Mg3Ni2In2 (R-3m)

The starting structure is a calculated one from the Alexandria database (agm005556116).

r2SCAN: meta-GGA DFT (our DFT code), gave the structure
HSE06: hybrid DFT (our DFT code), at the r2SCAN geometry
PBEsol: plane-wave DFT (our DFT code), relaxed for itself
PET-OMat-S: machine-learned potential, relaxed for itself

Computing times, on virtual CPUs of a shared AMD EPYC server
Method | k-points | One run
r2SCAN (our DFT code) | 9×9×9 | 51 s on 1 CPU
r2SCAN (VASP) | 9×9×9 | not given
PBEsol (our DFT code) | 9×9×9 | 35 s on 1 CPU
r2SCAN+rVV10 (VASP) | 9×9×9 | not given
HSE06 (our DFT code) | 9×9×9 | 66 s on 12 CPUs
PET-OMat-S | n/a | under 1 s on 1 CPU
One run is the wall time to compute the 7-atom cell from scratch, at fixed geometry with those k-points, plus any analysis of its bands, orbitals and charges, which differs between methods.

The properties listed below are for a state with no moment on Ni. HSE06 tends to make a metal's bands too wide and its moments too large, so a GGA is often nearer to measurement. The density of states is a broadened average over interpolated bands, and can be 20% or more from the value at the Fermi level itself.

The crystal is trigonal (R-3m). Its primitive cell in POSCAR format:
Mg3Ni2In2
1.0
-4.5047 0 0
-2.2523 -3.9012 0
2.2523 1.3004 7.0058
Mg Ni In
3 2 2
Direct
0 0 0
0.1368 0.1368 0.4104
0.8632 0.8632 0.5896
0.2637 0.2637 0.791
0.7363 0.7363 0.209
0.4004 0.4004 0.2013
0.5996 0.5996 0.7987

At 0 K, PBEsol finds no imaginary vibration at the zone centre.

Formation energy (eV/atom): r2SCAN gives −0.176, PBEsol gives −0.177, PET-OMat-S gives −0.168
Volume per atom (Å³): r2SCAN gives 17.59, PBEsol gives 17.35, PET-OMat-S gives 17.96
Bulk modulus (GPa): PBEsol gives 76, PET-OMat-S gives 66
Density of states at E_F (states/eV per atom): r2SCAN gives 0.32, HSE06 gives 0.25, PBEsol gives 0.33
Shear modulus (GPa): PBEsol gives 32, PET-OMat-S gives 27
Debye temperature from elasticity (K): PBEsol gives 303, PET-OMat-S gives 279
Highest phonon at Γ (cm⁻¹): PBEsol gives 306, PET-OMat-S gives 296

It has no band gap in r2SCAN. It has none in HSE06 either.